Crystal record: ZrSn2S6 (P-31c)

ZrSn2S6 was derived from ZrSn2S6 (P-31m; itself made from SnS2 by substitution) by rearranging the Zr and Sn atoms into a pattern of space group P-31c.

Structure relaxed by HSE06+D3 in the program VASP. Relaxed separately: r2SCAN+D3(BJ) (VASP) and the machine-learned potential PET-OMat-S+D3(BJ).

Computing times, on virtual CPUs of a shared AMD EPYC server
Method | k-points | One run
HSE06+D3 (VASP) | 3×3×2 | 17 min on 16 CPUs
r2SCAN+D3(BJ) (VASP) | 4×4×2 | 4.3 min on 2 CPUs
r2SCAN+rVV10 (VASP) | 4×4×2 | 9.2 min on 1 CPU
r2SCAN50 (VASP) | 2×2×1 | 7.9 min on 2 CPUs
PET-OMat-S+D3(BJ) | n/a | under 1 s on 1 CPU
One run is the wall time to compute the 18-atom cell from scratch, at fixed geometry with those k-points, plus any analysis of its bands, orbitals and charges, which differs between methods. Semilocal runs correct the energies, forces and stresses of HSE06+D3 (VASP) for a coarse k-mesh, and a single run's time leaves them out.

The formation energy's elemental references include the S8 molecule. HSE06+D3 (VASP): In tests on layered crystals, this functional mostly had a layer's own lattice within 1%, but put the layers 2 to 3% too far apart. The HSE06+D3 k-mesh is coarse, which can put its gap about 0.05 eV off.

Property | HSE06+D3 | r2SCAN+D3(BJ) | PET-OMat-S+D3(BJ)
Band gap (eV) | 1.60 | 0.85 | n/a
Formation energy (eV/atom) | n/a | −0.936 | −0.852
Volume per atom (Å³) | 23.68 | 23.19 | 22.49
Bulk modulus (GPa) | n/a | n/a | 39
Harmonic-mean electron mass (m_e) | n/a | 0.527 | n/a

In HSE06+D3 the gap is indirect. r2SCAN50 typically makes a semiconductor's gap 2.2 eV too wide. The hybrid r2SCAN50 in the program VASP disagrees on the band gap, giving 4.14 eV. Rev-vdW-DF2 in the program VASP disagrees on the band gap, giving 0.35 eV.

At 0 K, PET-OMat-S+D3(BJ) finds no imaginary vibration in a supercell of 72 atoms. In HSE06+D3 another ordering, of space group P-31m, lies 40 meV/atom lower.

data_ZrSn2S6
_symmetry_space_group_name_H-M 'P-31c'
_symmetry_Int_Tables_number 163
_cell_length_a 6.349
_cell_length_b 6.349
_cell_length_c 12.212
_cell_angle_alpha 90
_cell_angle_beta 90
_cell_angle_gamma 120
loop_
_atom_site_label
_atom_site_fract_x
_atom_site_fract_y
_atom_site_fract_z
S1 0.3334 0.0039 0.3687
Zr1 0.3333 0.6667 0.25
Sn1 0.6667 0.3333 0.25
Sn2 0 0 0.25